Relaxed structures: BaSiN2

In BaSiN2, a fraction x of the Ba atoms was replaced by Sr. Every composition used one cell of 16 atoms with 4 of these sites, and the atoms and the lattice relaxed.

BaSiN2 (Cmce), relaxed in PBEsol (VASP):
{"group": "Cmce", "cell": {"a": 5.615, "b": 11.385, "c": 7.582}, "sites": [["Ba", "8f", 0, 0.1648, 0.4355], ["N", "8e", 0.25, 0.0983, 0.75], ["N", "8f", 0, 0.1019, 0.0813], ["Si", "8f", 0, 0.0495, 0.8596]]}
